Relaxed structures: Pt2NiAg2Cu7

Hydrostatic pressure was applied to Pt2NiAg2Cu7. The atoms and the lattice relaxed at each pressure.

Pt2NiAg2Cu7 (Pmmm), at 4 GPa, relaxed in PBEsol (VASP):
{"group": "Pmmm", "cell": {"a": 3.586, "b": 3.769, "c": 11.127}, "sites": [["Ag", "1e", 0, 0.5, 0], ["Ag", "1h", 0.5, 0.5, 0.5], ["Cu", "1b", 0.5, 0, 0], ["Cu", "2r", 0, 0.5, 0.3362], ["Cu", "2s", 0.5, 0, 0.3398], ["Cu", "2t", 0.5, 0.5, 0.1779], ["Ni", "1c", 0, 0, 0.5], ["Pt", "2q", 0, 0, 0.1765]]}

Pt2NiAg2Cu7 (Pmmm), at 8 GPa, relaxed in PBEsol (VASP):
{"group": "Pmmm", "cell": {"a": 3.561, "b": 3.746, "c": 11.06}, "sites": [["Ag", "1e", 0, 0.5, 0], ["Ag", "1h", 0.5, 0.5, 0.5], ["Cu", "1b", 0.5, 0, 0], ["Cu", "2r", 0, 0.5, 0.3364], ["Cu", "2s", 0.5, 0, 0.3401], ["Cu", "2t", 0.5, 0.5, 0.1779], ["Ni", "1c", 0, 0, 0.5], ["Pt", "2q", 0, 0, 0.1765]]}

Pt2NiAg2Cu7 (Pmmm), at 12 GPa, relaxed in PBEsol (VASP):
{"group": "Pmmm", "cell": {"a": 3.538, "b": 3.725, "c": 11.0}, "sites": [["Ag", "1e", 0, 0.5, 0], ["Ag", "1h", 0.5, 0.5, 0.5], ["Cu", "1b", 0.5, 0, 0], ["Cu", "2r", 0, 0.5, 0.3365], ["Cu", "2s", 0.5, 0, 0.3404], ["Cu", "2t", 0.5, 0.5, 0.178], ["Ni", "1c", 0, 0, 0.5], ["Pt", "2q", 0, 0, 0.1764]]}

Pt2NiAg2Cu7 (Pmmm), at 16 GPa, relaxed in PBEsol (VASP):
{"group": "Pmmm", "cell": {"a": 3.517, "b": 3.707, "c": 10.944}, "sites": [["Ag", "1e", 0, 0.5, 0], ["Ag", "1h", 0.5, 0.5, 0.5], ["Cu", "1b", 0.5, 0, 0], ["Cu", "2r", 0, 0.5, 0.3367], ["Cu", "2s", 0.5, 0, 0.3406], ["Cu", "2t", 0.5, 0.5, 0.178], ["Ni", "1c", 0, 0, 0.5], ["Pt", "2q", 0, 0, 0.1764]]}
